Relaxed structures from a DFT study of interstitial C in GeAsSe (Pnna)

They can include metastable forms and reference structures, such as a clean host or a free molecule. Learned potentials proposed many of the starting structures, and made any amorphous part.

A periodic cell (As16CGe16Se16, charge +2), relaxed in r2SCAN+rVV10:
49
Lattice="10.1717 0 0 0 10.1885 0 0 0 11.9088" pbc="T T T"
Se 2.163 1.564 1.331
Se 7.275 1.581 1.334
Se 0.376 8.513 1.341
Se 5.487 8.572 1.288
As 4.728 4.162 1.604
As 9.813 4.219 1.606
As 2.982 5.89 1.552
As 8.034 5.906 1.673
Ge 1.282 10.14 2.807
Ge 6.374 10.155 2.804
Ge 4.071 7.599 2.934
Ge 3.593 2.493 2.995
Ge 8.717 2.503 2.988
Ge 9.133 7.608 3.038
Ge 6.357 5.024 3.24
Ge 1.315 5.09 3.203
As 4.696 0.824 4.414
As 9.795 0.838 4.426
As 2.956 9.247 4.379
As 8.025 9.29 4.428
Se 5.463 6.683 4.643
Se 7.327 3.445 4.692
Se 2.232 3.494 4.673
Se 0.397 6.677 4.694
Se 3.053 6.717 7.14
Se 9.889 3.595 7.226
Se 7.849 6.663 7.154
Se 4.738 3.462 7.276
As 0.494 9.349 7.434
As 2.187 0.975 7.53
As 5.497 9.361 7.539
As 7.266 0.909 7.6
Ge 8.512 4.924 8.524
Ge 3.86 5.131 8.685
Ge 1.686 7.675 8.81
Ge 6.543 7.619 8.899
Ge 6.038 2.493 9.027
Ge 1.038 2.646 8.989
Ge 9.048 0.043 9.069
Ge 3.803 0.043 9.158
C 0.912 6.136 9.778
As 2.009 4.603 10.277
As 7.125 4.181 10.408
As 5.444 5.991 10.379
Se 8.229 8.459 10.518
Se 9.786 1.668 10.631
Se 2.958 8.563 10.591
Se 4.604 1.635 10.697
As 9.528 6.244 10.714

A periodic cell (As16CGe16Se16, charge +4), relaxed in r2SCAN+rVV10:
49
Lattice="10.1717 0 0 0 10.1885 0 0 0 11.9088" pbc="T T T"
C 0.733 3.058 0.322
Se 2.037 1.689 1.093
Se 5.484 8.534 1.149
Se 0.419 8.576 1.15
Se 7.296 1.589 1.269
As 8.176 5.751 1.295
As 4.758 4.217 1.417
As 3.013 5.947 1.468
As 9.917 4.016 1.821
Ge 9.148 7.543 2.739
Ge 6.394 10.089 2.658
Ge 1.138 10.167 2.726
Ge 3.652 2.624 2.893
Ge 4.097 7.648 2.863
Ge 6.44 5.073 3.02
Ge 8.627 2.331 3.08
Ge 1.506 5.147 3.216
As 4.711 0.865 4.212
As 2.913 9.326 4.227
As 7.966 9.086 4.278
As 9.707 0.672 4.474
Se 0.284 6.631 4.535
Se 5.53 6.682 4.513
Se 2.274 3.453 4.628
Se 7.356 3.572 4.618
Se 4.689 3.387 7.161
Se 2.55 6.53 7.194
Se 8.013 6.694 7.283
Se 9.911 3.569 7.397
As 5.529 9.415 7.473
As 7.323 0.939 7.604
As 2.107 0.9 7.679
As 0.377 9.345 7.805
Ge 4.237 5.366 8.208
Ge 8.851 5.132 8.834
Ge 6.604 7.732 8.888
Ge 6.094 2.571 8.969
Ge 1.118 2.669 9.097
Ge 1.501 7.59 9.143
Ge 3.868 10.179 9.149
Ge 8.853 0.044 9.351
As 5.354 6.038 10.228
As 7.086 4.313 10.349
Se 4.71 1.622 10.631
As 0.169 6.062 10.581
Se 3.094 8.495 10.624
Se 7.931 8.566 10.69
Se 9.624 2.046 10.765
As 1.822 4.25 10.976

A periodic cell (As16CGe16Se16), relaxed in r2SCAN+rVV10:
49
Lattice="10.1717 0 0 0 10.1885 0 0 0 11.9088" pbc="T T T"
Se 0.451 8.659 1.134
Se 5.361 8.65 1.207
Se 7.194 1.655 1.286
As 8.04 5.864 1.341
Se 2.163 1.659 1.386
As 9.834 4.135 1.481
As 2.948 5.927 1.518
As 4.675 4.183 1.589
Ge 9.155 7.591 2.668
Ge 6.333 10.177 2.728
Ge 1.24 10.184 2.776
Ge 8.678 2.522 2.935
Ge 4.026 7.649 2.898
Ge 3.548 2.597 3.086
Ge 6.402 5.132 3.068
Ge 1.221 5.151 3.109
C 0.197 6.619 3.874
As 8.018 9.159 4.253
As 4.675 0.85 4.421
As 9.702 0.8 4.37
As 2.916 9.288 4.362
Se 5.506 6.754 4.543
Se 7.337 3.588 4.6
Se 2.146 3.666 4.713
Se 0.02 7.068 5.585
Se 9.824 3.445 7.318
Se 4.737 3.46 7.343
Se 7.722 6.438 7.296
Se 3.036 6.654 7.303
As 7.266 0.856 7.534
As 5.523 9.272 7.528
As 0.522 9.406 7.544
As 2.256 0.963 7.569
Ge 8.871 5.025 8.789
Ge 3.863 5.073 8.843
Ge 1.573 7.654 8.901
Ge 6.175 2.517 8.999
Ge 1.081 2.566 9.017
Ge 6.559 7.614 9.019
Ge 8.952 0.01 9.123
Ge 3.886 10.182 9.154
As 0.374 6.027 10.301
As 2.11 4.296 10.418
As 7.258 4.175 10.459
As 5.514 5.924 10.47
Se 8.101 8.542 10.577
Se 2.955 8.583 10.606
Se 4.763 1.569 10.666
Se 9.82 1.591 10.652

A periodic cell (As16CGe16Se16, charge -2), relaxed in r2SCAN+rVV10:
49
Lattice="10.1717 0 0 0 10.1885 0 0 0 11.9088" pbc="T T T"
As 10.086 4.302 1.012
As 8.121 5.874 1.333
As 3.17 6.004 1.345
Se 0.392 8.64 1.259
Se 5.521 8.719 1.261
Se 2.115 1.55 1.377
Se 7.491 1.644 1.465
As 4.804 4.165 1.485
Ge 6.444 0.062 2.816
Ge 9.114 7.576 2.812
Ge 3.621 2.556 2.924
Ge 1.386 5.153 2.86
Ge 4.172 7.629 2.885
Ge 1.242 10.139 2.907
Ge 6.525 4.96 3.082
Ge 8.979 2.656 3.182
As 4.7 0.914 4.382
As 8.001 9.134 4.373
As 3.029 9.25 4.353
Se 2.272 3.678 4.519
Se 0.387 6.621 4.455
Se 5.579 6.625 4.514
As 9.729 0.682 4.572
Se 7.172 3.405 4.722
Se 7.834 6.626 7.117
As 7.156 0.992 7.345
As 5.389 9.395 7.311
Se 4.471 3.526 7.406
Se 9.88 3.671 7.428
Se 2.616 6.544 7.424
As 0.381 9.331 7.459
As 2.071 0.954 7.559
Ge 6.43 7.684 8.713
Ge 8.815 5.299 8.832
Ge 8.795 0.07 8.94
Ge 6.085 2.598 8.896
Ge 3.813 0.029 9.049
Ge 3.608 5.072 8.994
Ge 1.013 2.556 9.101
Ge 1.354 7.754 9.086
As 7.099 4.311 10.335
As 5.411 6.1 10.315
Se 7.706 8.774 10.398
Se 4.865 1.475 10.595
Se 9.625 1.561 10.588
As 10.067 6.497 10.626
Se 2.999 8.62 10.591
As 2.247 3.922 10.727
C 0.872 5.119 11.402

A periodic cell (As16CGe16Se16, charge -1, atomic moments summing to 0.6 μB), relaxed in r2SCAN+rVV10:
49
Lattice="10.1717 0 0 0 10.1885 0 0 0 11.9088" pbc="T T T"
Se 0.432 8.622 1.157
Se 7.186 1.551 1.283
As 7.985 5.798 1.276
Se 5.306 8.571 1.303
Se 2.183 1.56 1.365
As 9.771 4.062 1.402
As 2.926 5.904 1.547
As 4.654 4.177 1.571
Ge 9.12 7.47 2.658
Ge 1.263 10.108 2.813
Ge 6.339 10.109 2.775
Ge 8.68 2.455 2.901
Ge 3.561 2.547 3.036
Ge 1.13 5.059 3.038
Ge 6.395 5.086 3.047
Ge 3.968 7.591 3.016
C 0.142 6.494 3.811
As 8.056 9.089 4.249
As 9.702 0.747 4.361
As 4.735 0.886 4.398
As 2.93 9.305 4.464
Se 2.104 3.579 4.633
Se 7.381 3.57 4.573
Se 5.5 6.652 4.588
Se 0.647 7.542 5.222
Se 4.688 3.442 7.304
Se 9.889 3.468 7.322
Se 2.876 6.529 7.302
Se 8.02 6.632 7.312
As 7.283 0.816 7.51
As 5.526 9.243 7.501
As 2.168 0.869 7.632
As 0.424 9.331 7.678
Ge 8.923 5.036 8.794
Ge 6.15 2.484 8.916
Ge 3.84 5.039 8.853
Ge 1.541 7.585 8.987
Ge 6.592 7.572 8.968
Ge 1.066 2.532 9.065
Ge 3.881 10.122 9.138
Ge 8.883 10.176 9.218
As 7.248 4.13 10.366
As 5.538 5.886 10.418
As 0.372 5.959 10.413
As 2.13 4.236 10.474
Se 4.766 1.539 10.617
Se 3.037 8.488 10.612
Se 9.738 1.625 10.68
Se 7.956 8.561 10.66

A periodic cell (As16CGe16Se16, charge +1, atomic moments summing to 0.7 μB), relaxed in r2SCAN+rVV10:
49
Lattice="10.1717 0 0 0 10.1885 0 0 0 11.9088" pbc="T T T"
Se 7.298 1.503 1.295
Se 2.179 1.591 1.326
Se 0.485 8.537 1.259
Se 5.493 8.544 1.26
As 9.798 4.125 1.484
As 4.711 4.163 1.541
As 2.982 5.918 1.471
As 8.062 5.898 1.451
Ge 9.188 7.569 2.848
Ge 6.388 10.11 2.785
Ge 1.289 10.167 2.792
Ge 8.693 2.484 2.947
Ge 4.057 7.606 2.907
Ge 3.598 2.531 2.996
Ge 1.277 5.069 3.039
Ge 6.388 5.076 3.096
C 0.263 6.483 3.964
As 4.716 0.835 4.414
As 9.779 0.82 4.403
As 8.085 9.191 4.369
As 2.969 9.267 4.356
Se 7.311 3.507 4.603
Se 2.181 3.57 4.635
Se 5.456 6.657 4.584
Se 0.28 6.584 5.715
Se 4.724 3.525 7.309
Se 9.721 3.495 7.295
Se 7.7 6.529 7.251
Se 3.028 6.788 7.3
As 2.196 1.01 7.498
As 7.229 0.955 7.524
As 0.459 9.424 7.491
As 5.487 9.382 7.532
Ge 3.81 5.119 8.791
Ge 8.811 5.104 8.783
Ge 1.529 7.739 8.921
Ge 1.032 2.612 8.955
Ge 6.126 2.592 9.009
Ge 6.526 7.702 8.985
Ge 3.812 0.088 9.135
Ge 8.905 0.054 9.087
As 0.349 6.072 10.291
As 2.075 4.327 10.365
As 5.428 6.026 10.416
As 7.183 4.294 10.453
Se 9.799 1.627 10.607
Se 8.094 8.57 10.552
Se 2.887 8.685 10.613
Se 4.695 1.653 10.658

A periodic cell (As16CGe16Se16, charge +3, atomic moments summing to 0.6 μB), relaxed in r2SCAN+rVV10:
49
Lattice="10.1717 0 0 0 10.1885 0 0 0 11.9088" pbc="T T T"
C 0.943 3.368 0.559
Se 5.495 8.678 1.146
Se 2.051 1.867 1.151
Se 0.413 8.69 1.154
Se 7.275 1.746 1.337
As 8.226 5.85 1.329
As 4.753 4.309 1.47
As 3.003 6.036 1.504
As 9.985 4.179 1.935
Ge 6.372 0.04 2.694
Ge 1.135 0.097 2.729
Ge 9.161 7.675 2.764
Ge 4.109 7.761 2.836
Ge 3.668 2.722 2.968
Ge 6.465 5.184 3.039
Ge 8.642 2.467 3.125
Ge 1.532 5.31 3.327
As 2.912 9.419 4.216
As 4.706 0.952 4.285
As 7.957 9.211 4.299
As 9.719 0.779 4.491
Se 5.535 6.806 4.506
Se 0.314 6.836 4.596
Se 2.297 3.574 4.699
Se 7.377 3.71 4.669
Se 4.704 3.261 7.194
Se 2.588 6.39 7.211
Se 7.966 6.556 7.22
As 7.248 0.797 7.44
Se 9.915 3.468 7.423
As 5.44 9.268 7.399
As 0.449 9.2 7.583
As 2.095 0.858 7.682
Ge 4.191 5.186 8.299
Ge 8.847 5.048 8.806
Ge 6.535 7.587 8.807
Ge 6.163 2.413 8.953
Ge 1.479 7.528 9.078
Ge 3.849 10.095 9.113
Ge 8.845 10.054 9.081
Ge 0.942 2.442 9.212
As 5.383 5.901 10.245
As 7.138 4.175 10.342
As 0.14 6.039 10.532
Se 7.87 8.489 10.539
Se 4.756 1.492 10.612
Se 3.085 8.393 10.575
Se 9.559 1.438 10.679
As 1.761 4.205 10.892

A periodic cell (As16CGe16Se16, charge +2), relaxed in r2SCAN+rVV10:
49
Lattice="10.1717 0 0 0 10.1885 0 0 0 11.9088" pbc="T T T"
Se 0.39 8.527 1.239
Se 2.252 1.459 1.266
Se 7.21 1.545 1.304
Se 5.534 8.46 1.34
As 9.747 4.158 1.508
As 2.958 5.865 1.495
As 8.02 5.92 1.489
As 4.707 4.138 1.565
Ge 1.291 10.095 2.755
Ge 6.345 10.146 2.81
Ge 8.642 2.511 2.945
Ge 4.047 7.534 2.93
Ge 9.14 7.597 2.899
Ge 3.591 2.45 2.963
Ge 1.249 5.019 3.087
Ge 6.356 5.087 3.119
C 5.304 6.459 4.099
As 8.054 9.265 4.343
As 4.673 0.792 4.429
As 9.79 0.843 4.367
As 2.948 9.19 4.389
Se 2.151 3.433 4.585
Se 7.26 3.523 4.631
Se 0.356 6.624 4.571
Se 5.362 6.564 5.843
Se 4.633 3.467 7.235
Se 2.608 6.446 7.155
Se 8.056 6.749 7.208
Se 9.782 3.463 7.26
As 7.304 0.992 7.45
As 5.54 9.411 7.447
As 2.126 0.945 7.464
As 0.39 9.359 7.466
Ge 3.711 5.056 8.743
Ge 8.864 5.077 8.713
Ge 6.123 2.588 8.904
Ge 1.447 7.682 8.897
Ge 6.595 7.72 8.887
Ge 3.792 0.045 9.033
Ge 1.019 2.562 8.977
Ge 8.905 0.058 9.099
As 5.413 6.044 10.242
As 7.151 4.305 10.322
As 0.313 6.02 10.319
As 2.065 4.282 10.406
Se 3.001 8.539 10.476
Se 4.723 1.593 10.556
Se 9.78 1.613 10.634
Se 7.992 8.623 10.559

A periodic cell (As16CGe16Se16, charge +2), relaxed in r2SCAN+rVV10:
49
Lattice="10.1717 0 0 0 10.1885 0 0 0 11.9088" pbc="T T T"
Se 0.05 8.997 0.889
Se 2.199 1.121 1.162
Se 7.395 1.643 1.323
As 7.974 5.873 1.405
Se 5.516 8.704 1.37
As 4.644 4.078 1.534
As 9.843 4.289 1.512
As 3.125 6.011 1.488
C 1.198 9.959 1.941
Ge 8.891 7.807 2.68
Ge 6.344 0.177 2.83
Ge 3.385 2.472 2.97
Ge 8.866 2.533 2.99
Ge 1.347 5.279 2.997
Ge 6.378 4.943 3.122
Ge 4.209 7.636 3.052
Ge 1.263 9.638 3.87
Se 0.443 7.192 4.303
As 7.879 9.279 4.415
As 4.737 1.091 4.462
Se 1.982 3.582 4.55
As 9.598 0.861 4.729
Se 7.444 3.503 4.654
Se 5.561 6.529 4.655
As 3.419 9.216 4.868
Se 8.019 6.648 7.246
Se 4.673 3.486 7.272
Se 9.836 3.5 7.317
Se 2.858 6.658 7.276
As 7.227 0.894 7.517
As 0.412 9.334 7.542
As 5.492 9.303 7.518
As 2.167 0.9 7.562
Ge 3.778 5.075 8.765
Ge 8.892 5.086 8.778
Ge 6.103 2.555 8.936
Ge 6.578 7.597 8.882
Ge 1.065 2.562 9
Ge 1.479 7.633 8.951
Ge 8.883 0.016 9.116
Ge 3.824 10.163 9.14
As 5.463 5.97 10.327
As 7.191 4.231 10.363
As 2.124 4.26 10.422
As 0.372 5.976 10.374
Se 4.731 1.572 10.62
Se 9.771 1.611 10.628
Se 2.9 8.572 10.622
Se 7.95 8.585 10.555

A periodic cell (As16CGe16Se16, charge +1, atomic moments summing to 0.6 μB), relaxed in r2SCAN+rVV10:
49
Lattice="10.1717 0 0 0 10.1885 0 0 0 11.9088" pbc="T T T"
Se 2.185 1.593 1.341
Se 0.389 8.595 1.308
Se 7.286 1.618 1.399
Se 5.586 8.636 1.428
As 3.027 5.949 1.541
As 4.728 4.179 1.587
As 9.806 4.233 1.569
As 8.046 5.952 1.559
Ge 1.286 10.179 2.814
Ge 6.391 0.067 2.935
Ge 3.587 2.543 3.013
Ge 8.734 2.577 3.027
Ge 4.093 7.636 2.983
Ge 9.126 7.661 2.97
Ge 1.302 5.137 3.146
Ge 6.384 5.085 3.179
As 9.835 0.903 4.449
As 2.945 9.277 4.405
As 4.649 0.884 4.476
As 8.087 9.328 4.461
Se 0.366 6.708 4.642
Se 2.182 3.549 4.654
Se 7.326 3.542 4.687
Se 5.448 6.652 4.669
Se 2.93 6.448 7.139
Se 4.641 3.189 7.225
Se 9.642 3.452 7.346
Se 7.725 6.535 7.325
As 5.586 9.422 7.324
As 2.118 0.885 7.448
As 0.424 9.237 7.439
As 7.366 0.965 7.496
Ge 3.717 4.798 8.655
Ge 1.463 7.415 8.715
Ge 0.984 2.521 8.945
Ge 8.695 5.025 8.865
Ge 6.585 7.892 8.911
Ge 3.859 10.17 8.928
Ge 6.085 2.418 8.982
Ge 9.004 10.169 9.08
C 5.207 5.312 9.79
As 0.312 5.956 10.344
As 2.034 4.2 10.365
As 6.768 4.315 10.386
Se 3.058 8.339 10.37
Se 4.693 1.397 10.62
Se 9.874 1.505 10.645
Se 8.113 8.609 10.574
As 5.131 6.957 10.698

A periodic cell (As16CGe16Se16, charge +1, atomic moments summing to 0.6 μB), relaxed in r2SCAN+rVV10:
49
Lattice="10.1717 0 0 0 10.1885 0 0 0 11.9088" pbc="T T T"
Se 7.177 1.685 1.232
Se 0.403 8.691 1.226
Se 2.254 1.619 1.29
Se 5.527 8.633 1.321
As 9.805 4.466 1.446
As 7.986 6.128 1.445
As 4.785 4.22 1.599
As 3.131 6.023 1.568
Ge 1.349 0.02 2.76
Ge 6.375 0.096 2.79
Ge 8.764 2.55 2.763
Ge 9.139 7.763 2.87
Ge 3.598 2.596 2.999
Ge 4.17 7.69 3.027
Ge 1.361 5.232 3.091
Ge 6.453 5.163 3.143
As 9.83 0.966 4.304
As 8.079 9.406 4.348
As 4.701 0.929 4.419
As 2.974 9.332 4.408
Se 7.601 3.647 4.528
Se 2.112 3.578 4.582
Se 0.345 6.769 4.555
Se 5.559 6.71 4.686
Se 7.878 6.593 7.136
Se 4.652 3.472 7.242
Se 2.616 6.441 7.252
As 7.166 0.882 7.435
Se 9.869 3.531 7.365
As 0.251 9.285 7.433
As 5.424 9.279 7.387
As 2.026 0.826 7.493
Ge 8.837 5.168 8.744
Ge 3.725 5.012 8.772
Ge 1.202 7.522 8.847
Ge 6.51 7.606 8.801
Ge 6.078 2.52 8.894
Ge 1.002 2.453 9.042
Ge 3.709 10.035 9.007
Ge 8.785 10.172 9.061
C 0.07 6.133 9.704
As 7.159 4.251 10.346
As 5.411 5.991 10.273
Se 4.673 1.43 10.507
As 2.457 3.772 10.521
Se 2.709 8.438 10.487
Se 7.89 8.548 10.502
Se 9.682 1.517 10.628
As 0.914 5.633 11.294

A periodic cell (As16CGe16Se16), relaxed in r2SCAN+rVV10:
49
Lattice="10.1717 0 0 0 10.1885 0 0 0 11.9088" pbc="T T T"
Se 2.099 1.573 1.174
Se 5.532 8.644 1.242
Se 7.326 1.597 1.298
As 3.004 6.053 1.289
Se 0.353 8.588 1.278
As 4.747 4.25 1.366
As 9.756 4.229 1.445
As 8.058 5.996 1.496
Ge 1.247 0.023 2.737
Ge 3.562 2.597 2.74
Ge 6.353 0.052 2.783
Ge 4.037 7.689 2.814
Ge 1.364 5.143 2.873
Ge 8.708 2.591 2.959
Ge 6.348 5.109 3.044
Ge 9.164 7.616 2.976
C 2.323 3.698 3.788
As 4.628 0.998 4.321
As 2.955 9.35 4.286
As 9.778 0.894 4.385
As 8.031 9.317 4.387
Se 0.467 6.575 4.548
Se 5.375 6.683 4.519
Se 7.26 3.558 4.582
Se 2.182 3.539 5.535
Se 7.929 6.601 7.207
Se 4.841 3.488 7.327
Se 2.946 6.66 7.262
Se 9.602 3.334 7.373
As 2.178 0.87 7.537
As 7.245 0.888 7.534
As 0.442 9.296 7.484
As 5.489 9.334 7.492
Ge 3.827 5.061 8.764
Ge 8.843 5.08 8.769
Ge 1.522 7.622 8.91
Ge 6.566 7.621 8.882
Ge 0.995 2.489 8.976
Ge 6.19 2.535 9.041
Ge 8.921 10.139 9.092
Ge 3.83 10.171 9.139
As 2.09 4.224 10.328
As 0.376 5.975 10.31
As 7.211 4.289 10.442
As 5.451 6.002 10.361
Se 8.029 8.514 10.54
Se 9.792 1.508 10.646
Se 4.707 1.584 10.642
Se 2.937 8.539 10.596

A periodic cell (As16CGe16Se16, charge -1, atomic moments summing to 0.6 μB), relaxed in r2SCAN+rVV10:
49
Lattice="10.1717 0 0 0 10.1885 0 0 0 11.9088" pbc="T T T"
Se 2.043 1.686 1.229
Se 5.546 8.599 1.239
Se 0.317 8.582 1.259
Se 7.316 1.589 1.352
As 4.653 4.233 1.417
As 2.923 5.962 1.447
As 8.09 5.911 1.523
As 9.82 4.175 1.606
Ge 1.205 0.038 2.691
Ge 4.054 7.64 2.828
Ge 6.365 10.179 2.806
Ge 3.594 2.539 2.857
Ge 8.682 2.54 3.049
Ge 6.329 5.058 3.035
Ge 9.117 7.628 2.959
Ge 1.324 5.117 3.154
As 2.88 9.294 4.202
As 9.793 0.845 4.435
As 4.634 0.857 4.357
As 8.017 9.286 4.411
Se 5.444 6.672 4.508
Se 2.287 3.531 4.608
Se 7.216 3.543 4.635
Se 0.385 6.71 4.629
As 4.628 9.012 6.662
Se 9.85 3.563 7.252
Se 2.985 6.529 7.341
Se 7.783 6.788 7.261
As 2.709 0.523 7.407
Se 4.801 3.433 7.442
As 0.629 9.278 7.486
As 7.007 0.568 7.743
C 5.654 9.399 8.356
Ge 8.904 5.188 8.67
Ge 1.215 2.497 8.852
Ge 3.852 5.001 8.94
Ge 1.604 7.636 8.966
Ge 6.229 2.496 9.121
Ge 6.56 7.758 9.082
Ge 9.038 10.151 9.103
Ge 4.078 10.145 9.377
As 0.391 6.033 10.323
As 2.051 4.26 10.443
As 7.334 4.292 10.39
Se 9.781 1.673 10.531
As 5.526 5.977 10.469
Se 8.205 8.533 10.638
Se 3.017 8.503 10.702
Se 4.781 1.671 10.838

A periodic cell (As16CGe16Se16, charge -2), relaxed in r2SCAN+rVV10:
49
Lattice="10.1717 0 0 0 10.1885 0 0 0 11.9088" pbc="T T T"
As 4.823 4.516 1.138
Se 0.356 8.713 1.282
Se 2.362 1.625 1.385
Se 7.161 1.649 1.435
As 8.222 6.003 1.405
Se 5.383 8.816 1.357
As 2.92 6.022 1.455
As 9.871 4.175 1.553
Ge 1.327 0.076 2.789
Ge 6.428 5.195 2.899
Ge 3.982 7.696 2.899
Ge 6.287 0.075 3.011
Ge 8.7 2.585 2.978
Ge 9.181 7.679 2.958
Ge 3.839 2.66 3.065
Ge 1.366 5.057 3.151
As 9.807 0.926 4.401
As 2.858 9.236 4.433
As 8.083 9.332 4.43
Se 7.277 3.676 4.533
Se 5.454 6.674 4.479
As 4.559 0.805 4.629
Se 0.444 6.703 4.606
Se 2.133 3.439 4.669
Se 8.061 6.575 7.15
Se 4.675 3.388 7.197
Se 2.907 6.525 7.201
Se 9.862 3.391 7.259
As 5.458 9.128 7.334
As 7.255 0.677 7.408
As 2.113 0.797 7.495
As 0.368 9.222 7.471
Ge 8.914 5.001 8.698
Ge 6.175 2.415 8.78
Ge 3.968 5.046 8.752
Ge 6.484 7.35 8.763
Ge 1.506 7.532 8.847
Ge 1.044 2.44 8.985
Ge 3.851 10.051 8.988
Ge 8.818 9.977 9.112
C 5.636 5.736 9.697
As 7 4.34 10.152
As 0.415 5.891 10.312
As 2.196 4.183 10.362
Se 4.777 1.444 10.478
Se 7.796 8.312 10.55
Se 2.955 8.459 10.486
Se 9.683 1.491 10.572
As 5.586 6.472 11.567

A periodic cell (As16CGe16Se16, charge -2), relaxed in r2SCAN+rVV10:
49
Lattice="10.1717 0 0 0 10.1885 0 0 0 11.9088" pbc="T T T"
Se 5.641 8.444 1.1
As 2.998 5.814 1.287
Se 2.059 1.509 1.43
Se 7.288 1.575 1.361
As 4.747 4.119 1.468
Se 0.367 8.636 1.488
As 9.749 4.177 1.602
As 8.055 5.963 1.56
Ge 3.795 7.787 2.642
Ge 6.36 10.033 2.671
Ge 3.608 2.527 2.928
Ge 1.37 5.116 3.023
Ge 1.244 0.006 3.087
Ge 8.635 2.552 3.069
Ge 6.284 5.155 3.11
Ge 9.118 7.593 3.061
As 4.843 0.913 4.271
Se 5.202 6.769 4.425
As 7.921 9.245 4.425
As 9.621 0.874 4.565
Se 2.259 3.579 4.59
Se 0.436 6.62 4.636
Se 7.255 3.644 4.666
As 2.974 9.545 4.797
As 3.046 1.177 6.589
Se 9.924 3.35 7.188
Se 4.963 3.771 7.336
Se 7.963 6.638 7.353
Se 2.908 6.694 7.436
As 5.107 9.515 7.497
As 7.081 0.864 7.569
As 0.587 9.454 7.699
C 1.957 0.641 8.214
Ge 8.925 4.941 8.701
Ge 1.114 2.327 8.888
Ge 3.872 5.116 8.916
Ge 6.091 2.538 9.02
Ge 6.494 7.681 9.007
Ge 1.442 7.586 9.106
Ge 8.836 10.15 9.134
Ge 3.542 10.172 9.318
As 2.142 4.062 10.353
As 7.287 4.15 10.416
As 0.371 5.783 10.369
As 5.585 5.906 10.502
Se 9.709 1.654 10.559
Se 8.134 8.495 10.632
Se 4.552 1.67 10.654
Se 2.863 8.451 10.825

A periodic cell (As16CGe16Se16), relaxed in r2SCAN+rVV10:
49
Lattice="10.1717 0 0 0 10.1885 0 0 0 11.9088" pbc="T T T"
Se 5.546 8.585 1.185
Se 2.081 1.643 1.28
Se 7.364 1.588 1.286
Se 0.361 8.532 1.283
As 4.696 4.152 1.459
As 2.965 5.885 1.471
As 8.113 5.879 1.517
As 9.862 4.166 1.577
Ge 1.237 10.169 2.731
Ge 6.39 10.178 2.719
Ge 4.088 7.611 2.803
Ge 3.581 2.526 2.916
Ge 8.726 2.514 3.003
Ge 6.373 5.014 3.038
Ge 9.12 7.6 2.958
Ge 1.326 5.101 3.172
As 2.936 9.245 4.232
As 4.673 0.833 4.302
As 9.783 0.808 4.42
As 7.992 9.268 4.371
Se 5.492 6.652 4.474
Se 2.272 3.514 4.649
Se 7.261 3.49 4.613
Se 0.379 6.695 4.645
As 4.617 8.747 6.845
Se 9.87 3.644 7.139
Se 7.696 6.838 7.305
Se 4.817 3.527 7.371
Se 3.104 6.784 7.386
As 2.605 0.61 7.471
As 0.572 9.333 7.463
As 6.865 0.497 7.75
C 5.57 9.337 8.521
Ge 8.876 5.197 8.614
Ge 1.188 2.563 8.731
Ge 3.955 5.083 8.927
Ge 1.524 7.739 9.025
Ge 6.163 2.501 9.068
Ge 8.969 10.174 9.071
Ge 6.585 7.764 9.229
Ge 3.994 10.179 9.444
As 2.091 4.278 10.318
As 0.374 6.017 10.27
Se 9.746 1.768 10.392
As 7.377 4.219 10.355
As 5.585 5.94 10.547
Se 8.27 8.587 10.699
Se 4.698 1.774 10.813
Se 2.918 8.56 10.773

A periodic cell (As16CGe16Se16), relaxed in r2SCAN+rVV10:
49
Lattice="10.1717 0 0 0 10.1885 0 0 0 11.9088" pbc="T T T"
Se 7.224 1.524 1.347
Se 2.163 1.559 1.335
Se 0.344 8.547 1.269
Se 5.283 8.65 1.281
As 4.727 4.165 1.468
As 2.944 5.849 1.508
As 9.806 4.083 1.609
As 8.118 5.838 1.633
Ge 1.244 10.139 2.783
Ge 6.304 10.117 2.832
Ge 3.96 7.571 2.944
Ge 8.638 2.45 3.03
Ge 3.639 2.479 2.996
Ge 9.183 7.574 2.98
Ge 6.348 5.012 3.142
Ge 1.322 4.99 3.165
As 9.752 0.783 4.433
As 2.866 9.215 4.402
As 8.002 9.203 4.385
As 4.628 0.761 4.459
Se 0.463 6.642 4.625
Se 5.442 6.654 4.58
Se 2.186 3.408 4.67
Se 7.205 3.417 4.665
Se 8.108 6.768 7.043
Se 4.643 3.477 7.19
Se 9.862 3.496 7.218
Se 2.9 6.703 7.192
As 5.471 9.343 7.351
As 7.295 0.875 7.455
As 0.409 9.331 7.512
As 2.156 0.885 7.553
Ge 9.045 5.229 8.561
Ge 3.946 5.197 8.689
Ge 6.518 7.537 8.662
Ge 6.077 2.511 8.814
Ge 1.547 7.666 8.905
Ge 1.064 2.574 8.969
Ge 8.857 10.114 9.145
Ge 3.874 10.171 9.08
C 5.646 5.923 9.474
As 7.052 4.546 9.892
As 2.24 4.304 10.335
As 0.434 5.981 10.308
Se 7.84 8.327 10.511
Se 4.767 1.599 10.576
Se 9.712 1.652 10.569
Se 3.008 8.548 10.566
As 6.06 6.17 11.444

A periodic cell (As16CGe16Se16, charge -2), relaxed in r2SCAN+rVV10:
49
Lattice="10.1717 0 0 0 10.1885 0 0 0 11.9088" pbc="T T T"
Se 1.949 1.775 1.155
As 4.595 4.356 1.292
Se 0.294 8.621 1.296
Se 5.541 8.667 1.335
As 2.868 6.064 1.437
Se 7.253 1.569 1.462
As 8.088 5.945 1.537
As 9.79 4.172 1.59
Ge 1.211 0.132 2.659
Ge 3.754 2.452 2.703
Ge 4.009 7.68 2.866
Ge 6.259 5.091 2.977
Ge 9.128 7.629 3.005
Ge 6.349 10.177 2.99
Ge 8.657 2.58 3.082
Ge 1.336 5.089 3.123
As 2.799 9.306 4.222
As 9.81 0.885 4.436
Se 2.397 3.501 4.475
Se 5.377 6.653 4.53
As 8.082 9.278 4.502
As 4.634 0.767 4.633
Se 7.158 3.592 4.618
Se 0.386 6.647 4.638
As 4.621 9.078 6.533
Se 7.828 6.729 7.228
Se 9.851 3.533 7.309
As 2.704 0.521 7.377
Se 2.919 6.383 7.354
Se 4.822 3.409 7.475
As 0.652 9.233 7.487
As 7.083 0.613 7.695
C 5.699 9.443 8.208
Ge 8.914 5.179 8.712
Ge 1.21 2.46 8.925
Ge 3.831 4.956 8.981
Ge 1.638 7.584 8.957
Ge 6.536 7.763 8.964
Ge 6.288 2.495 9.137
Ge 9.065 10.145 9.082
Ge 4.131 10.128 9.291
As 7.326 4.323 10.428
As 0.394 6.038 10.368
As 5.522 6.017 10.445
As 2.033 4.241 10.512
Se 9.755 1.624 10.58
Se 3.106 8.475 10.64
Se 8.157 8.522 10.563
Se 4.839 1.598 10.82
